Computed properties of NbIr3Si4 (R3)

This crystal was built from MoCo3Si4 (R3; itself made from CoSi by substitution) by replacing Mo by Nb, then replacing Co by Ir.

We optimised the atoms and lattice with plane-wave r2SCAN in our DFT code, keeping the symmetry. For comparison we relaxed it with the hybrid HSE06 (our DFT code) and PBEsol (our DFT code).

Computing times, on virtual CPUs of a shared AMD EPYC server
Method | k-points | One run
r2SCAN (our DFT code) | 8×8×8 | 92 s on 1 CPU
PBEsol (our DFT code) | 8×8×8 | 66 s on 1 CPU
TM (VASP) | 8×8×8 | not given
r2SCAN (our DFT code, second run) | 8×8×8 | 61 s on 1 CPU
HSE06 (our DFT code) | 7×7×7 | 97 s on 6 CPUs
PBEsol+DMFT (w2dynamics) | 8×8×8 | not given
One run is the wall time to compute the 8-atom cell from scratch, at fixed geometry with those k-points, plus any analysis of its bands, orbitals and charges, which differs between methods. DMFT's k-points and times are for primitive cells, which can have fewer atoms, and one run covers its bands and all the iterations of its loop.

HSE06 tends to make a metal's bands too wide and its moments too large, so a GGA is often nearer to measurement. The density of states is a broadened average over interpolated bands, and can be 20% or more from the value at the Fermi level itself.

The crystal is trigonal (R3). Its primitive cell in fractional coordinates:
a, b, c = 4.866, 4.866, 4.866 Å; α, β, γ = 89.5°, 89.5°, 89.5°
Si 0.1732 0.3326 0.6537
Si 0.3326 0.6537 0.1732
Si 0.6537 0.1732 0.3326
Si 0.8329 0.8329 0.8329
Ir 0.8787 0.6161 0.3872
Ir 0.6161 0.3872 0.8787
Ir 0.3872 0.8787 0.6161
Nb 0.1256 0.1256 0.1256

Formation energy (eV/atom): r2SCAN gives −0.485, HSE06 gives −0.613, PBEsol gives −0.547
Volume per atom (Å³): r2SCAN gives 14.40, HSE06 gives 14.22, PBEsol gives 14.01
Bulk modulus (GPa): HSE06 gives 169, PBEsol gives 140
Density of states at E_F (states/eV per atom): r2SCAN gives 0.38, HSE06 gives 0.14, PBEsol gives 0.46
Shear modulus (GPa): HSE06 gives 80, PBEsol gives 57
Debye temperature from elasticity (K): HSE06 gives 363, PBEsol gives 306

It has no band gap in r2SCAN, and the states at the Fermi level are mainly Ir d and Nb d. It has none in HSE06 either. The machine-learned potential MACE-MPA-0 disagrees on the bulk modulus, giving 212 GPa. Dynamical mean-field theory (PBEsol+DMFT in w2dynamics; U = 3 eV and J = 0.48 eV on Nb d) describes the paramagnet at 600 K. Such results depend on U and J. The paramagnet is a Fermi liquid. It has a mass enhancement of 1.0 and no large unscreened d moment.

At 0 K, r2SCAN finds no imaginary vibration at the zone centre.